Relaxed structures: TaNiSi

Films of TaNiSi with (110) faces were cut to different thicknesses. Each has the bulk's composition, and bare surfaces. Indices refer to the conventional cell of the ordered crystal (F-43m). The in-plane lattice was held at the bulk's, and all atoms relaxed.

The (110) surface of TaNiSi (F-43m), 4.0 Å film, relaxed in PBEsol (Quantum ESPRESSO):
6
Lattice="5.609 0 0 0 3.9662 0 0 0 14.9837" pbc="T T F"
Si 1.357 0 6.482
Ni 2.802 1.983 6.455
Ta 4.254 0 6.649
Ta 1.45 1.983 8.334
Ni 5.606 0 8.529
Si 4.162 1.983 8.502

The (110) surface of TaNiSi (F-43m), 6.0 Å film, relaxed in PBEsol (Quantum ESPRESSO):
9
Lattice="5.609 0 0 0 3.9662 0 0 0 16.9674" pbc="T T F"
Si 1.381 0 6.418
Ta 4.247 0 6.528
Ni 2.839 1.983 6.591
Ni 5.554 0 8.484
Ta 1.385 1.983 8.484
Si 4.17 1.983 8.484
Ta 4.247 0 10.439
Ni 2.839 1.983 10.376
Si 1.381 0 10.55

The (110) surface of TaNiSi (F-43m), 7.9 Å film, relaxed in PBEsol (Quantum ESPRESSO):
12
Lattice="5.609 0 0 0 3.9662 0 0 0 18.9512" pbc="T T F"
Si 1.38 0 6.381
Ta 4.282 0 6.521
Ni 2.849 1.983 6.583
Ta 1.372 1.983 8.44
Ni 5.572 0 8.532
Si 4.177 1.983 8.462
Ni 2.767 1.983 10.419
Si 1.372 0 10.489
Ta 4.176 0 10.512
Ni 0.045 0 12.368
Ta 1.478 1.983 12.43
Si 4.184 1.983 12.57

The (110) surface of TaNiSi (F-43m), 9.9 Å film, relaxed in PBEsol (Quantum ESPRESSO):
15
Lattice="5.609 0 0 0 3.9662 0 0 0 20.9349" pbc="T T F"
Si 1.381 0 6.386
Ta 4.283 0 6.53
Ni 2.853 1.983 6.584
Ta 1.394 1.983 8.446
Si 4.198 1.983 8.445
Ni 5.584 0 8.525
Si 1.365 0 10.467
Ta 4.15 0 10.467
Ni 2.774 1.983 10.467
Ni 5.584 0 12.41
Ta 1.394 1.983 12.489
Si 4.198 1.983 12.49
Ta 4.283 0 14.405
Ni 2.853 1.983 14.351
Si 1.381 0 14.549
